Ti3Pt3Ge2Si (P3m1)

The starting structure is that of TiPtGe (F-43m), with 1/3 of the Ge replaced by Si in one ordered arrangement.

Method
PBE: plane-wave DFT (GPAW), gave the structure
PET-OMat-S: machine-learned potential, relaxed for itself

Computing times, on virtual CPUs of a shared server
Method | k-points | One run
PBE (GPAW) | 7×7×2 | 3.7 min on 2 CPUs
PET-OMat-S | n/a | under 1 s on 1 CPU
One run is the wall time to compute the 9-atom cell from scratch, at fixed geometry with those k-points, plus any analysis of its bands, orbitals and charges, which differs between methods.

Spin-orbit coupling is left out of the properties listed below, though the crystal holds Pt.

Structure
The crystal is trigonal (P3m1). Its primitive cell in extended XYZ format, in Å:
9
Lattice="4.2122 0 0 -2.1061 3.6479 0 0 0 10.3264" pbc="T T T"
Si 2.106 1.216 8.61
Ti 0 0 10.305
Ti 2.106 1.216 3.454
Ti 0 2.432 6.894
Ge 0 2.432 1.705
Ge 0 0 5.17
Pt 0 0 2.579
Pt 2.106 1.216 6.074
Pt 0 2.432 9.424

Stability
At 0 K, PBE finds no imaginary vibration at the zone centre.

Properties
Property | Method and value
Band gap (eV) | PBE gives 0.86
Formation energy (eV/atom) | PBE gives −0.877, PET-OMat-S gives −0.899
Volume per atom (Å³) | PBE gives 17.63, PET-OMat-S gives 17.62
Bulk modulus (GPa) | PBE gives 156, PET-OMat-S gives 159
Harmonic-mean electron mass (m_e) | PBE gives 0.557
Harmonic-mean hole mass (m_e) | PBE gives 0.69
Shear modulus (GPa) | PBE gives 62, PET-OMat-S gives 60
Highest TO phonon at Γ (cm⁻¹) | PBE gives 310, PET-OMat-S gives 322

In PBE the gap is indirect; the valence edge is mainly Ti d; the conduction edge is mainly Ti d.